Relaxed structures: Sc2Ga3AlN6

In Sc2Ga3AlN6, every Ga atom was replaced by Y or In. Each began in the structure of Sc2Ga3AlN6, and the atoms and the lattice relaxed within its symmetry.

Sc2Ga3AlN6 (Cmmm), relaxed in PBEsol:
{"group": "Cmmm", "cell": {"a": 4.326, "b": 12.768, "c": 4.316}, "sites": [["Al", "2a", 0, 0, 0], ["Ga", "2c", 0, 0.5, 0.5], ["Ga", "4i", 0, 0.3347, 0], ["N", "2b", 0, 0.5, 0], ["N", "2d", 0, 0, 0.5], ["N", "4i", 0, 0.162, 0], ["N", "4j", 0, 0.3372, 0.5], ["Sc", "4j", 0, 0.165, 0.5]]}

Sc2Ga3AlN6 (Cmmm), relaxed in r2SCAN:
{"group": "Cmmm", "cell": {"a": 4.336, "b": 12.793, "c": 4.323}, "sites": [["Al", "2a", 0, 0, 0], ["Ga", "2c", 0, 0.5, 0.5], ["Ga", "4i", 0, 0.3355, 0], ["N", "2b", 0, 0.5, 0], ["N", "2d", 0, 0, 0.5], ["N", "4i", 0, 0.1618, 0], ["N", "4j", 0, 0.3379, 0.5], ["Sc", "4j", 0, 0.1648, 0.5]]}

Sc2Y3AlN6 (Cmmm), unstable to distortion according to a learned potential, relaxed in PBEsol:
{"group": "Cmmm", "cell": {"a": 4.678, "b": 13.644, "c": 4.68}, "sites": [["Al", "2a", 0, 0, 0], ["N", "2b", 0, 0.5, 0], ["N", "2d", 0, 0, 0.5], ["N", "4i", 0, 0.1515, 0], ["N", "4j", 0, 0.3261, 0.5], ["Sc", "4j", 0, 0.1634, 0.5], ["Y", "2c", 0, 0.5, 0.5], ["Y", "4i", 0, 0.3334, 0]]}

Sc2Y3AlN6 (Cmmm), unstable to distortion according to a learned potential, relaxed in r2SCAN:
{"group": "Cmmm", "cell": {"a": 4.713, "b": 13.703, "c": 4.715}, "sites": [["Al", "2a", 0, 0, 0], ["N", "2b", 0, 0.5, 0], ["N", "2d", 0, 0, 0.5], ["N", "4i", 0, 0.1501, 0], ["N", "4j", 0, 0.3259, 0.5], ["Sc", "4j", 0, 0.163, 0.5], ["Y", "2c", 0, 0.5, 0.5], ["Y", "4i", 0, 0.3338, 0]]}

Sc2In3AlN6 (Cmmm), unstable to distortion according to a learned potential, relaxed in PBEsol:
{"group": "Cmmm", "cell": {"a": 4.517, "b": 13.495, "c": 4.52}, "sites": [["Al", "2a", 0, 0, 0], ["In", "2c", 0, 0.5, 0.5], ["In", "4i", 0, 0.3333, 0], ["N", "2b", 0, 0.5, 0], ["N", "2d", 0, 0, 0.5], ["N", "4i", 0, 0.1504, 0], ["N", "4j", 0, 0.3266, 0.5], ["Sc", "4j", 0, 0.1632, 0.5]]}

Sc2In3AlN6 (Cmmm), unstable to distortion according to a learned potential, relaxed in r2SCAN:
{"group": "Cmmm", "cell": {"a": 4.534, "b": 13.53, "c": 4.532}, "sites": [["Al", "2a", 0, 0, 0], ["In", "2c", 0, 0.5, 0.5], ["In", "4i", 0, 0.3339, 0], ["N", "2b", 0, 0.5, 0], ["N", "2d", 0, 0, 0.5], ["N", "4i", 0, 0.1503, 0], ["N", "4j", 0, 0.3272, 0.5], ["Sc", "4j", 0, 0.163, 0.5]]}

Sc2In3AlN6 (Cmmm), held on the lattice of Sc2Ga3AlN6, relaxed in HSE06:
{"group": "Cmmm", "cell": {"a": 4.324, "b": 12.778, "c": 4.311}, "sites": [["Al", "2a", 0, 0, 0], ["In", "2c", 0, 0.5, 0.5], ["In", "4i", 0, 0.3313, 0], ["N", "2b", 0, 0.5, 0], ["N", "2d", 0, 0, 0.5], ["N", "4i", 0, 0.1517, 0], ["N", "4j", 0, 0.3271, 0.5], ["Sc", "4j", 0, 0.1632, 0.5]]}

Sc2In3AlN6 (Cmmm), held on the lattice of Sc2Ga3AlN6, relaxed in PBEsol:
{"group": "Cmmm", "cell": {"a": 4.326, "b": 12.768, "c": 4.316}, "sites": [["Al", "2a", 0, 0, 0], ["In", "2c", 0, 0.5, 0.5], ["In", "4i", 0, 0.3307, 0], ["N", "2b", 0, 0.5, 0], ["N", "2d", 0, 0, 0.5], ["N", "4i", 0, 0.1514, 0], ["N", "4j", 0, 0.3267, 0.5], ["Sc", "4j", 0, 0.1634, 0.5]]}

Sc2In3AlN6 (Cmmm), held on the lattice of Sc2Ga3AlN6, relaxed in r2SCAN:
{"group": "Cmmm", "cell": {"a": 4.336, "b": 12.794, "c": 4.323}, "sites": [["Al", "2a", 0, 0, 0], ["In", "2c", 0, 0.5, 0.5], ["In", "4i", 0, 0.3311, 0], ["N", "2b", 0, 0.5, 0], ["N", "2d", 0, 0, 0.5], ["N", "4i", 0, 0.1514, 0], ["N", "4j", 0, 0.3271, 0.5], ["Sc", "4j", 0, 0.1633, 0.5]]}
